Relaxed structures from a DFT study of InAs (F-43m) with C on 6.25% of the In sites (1.1×10²¹ cm⁻³); periodic array of neutral dopants, at the undoped r2SCAN+rVV10 lattice

They can include metastable forms, forms that only their symmetry keeps from distorting, and reference structures, such as a clean host or a free molecule. Many lattices were held, and may come from another functional.

A doped cell (In15CAs16), relaxed in r2SCAN on the undoped crystal's lattice:
{"group": "I-43m", "cell": {"a": 12.165}, "sites": [["As", "8c", 0.102, 0.102, 0.102], ["As", "24g", 0.1226, 0.3711, 0.3711], ["C", "2a", 0, 0, 0], ["In", "6b", 0, 0, 0.5], ["In", "24g", 0.0031, 0.2423, 0.7577]]}
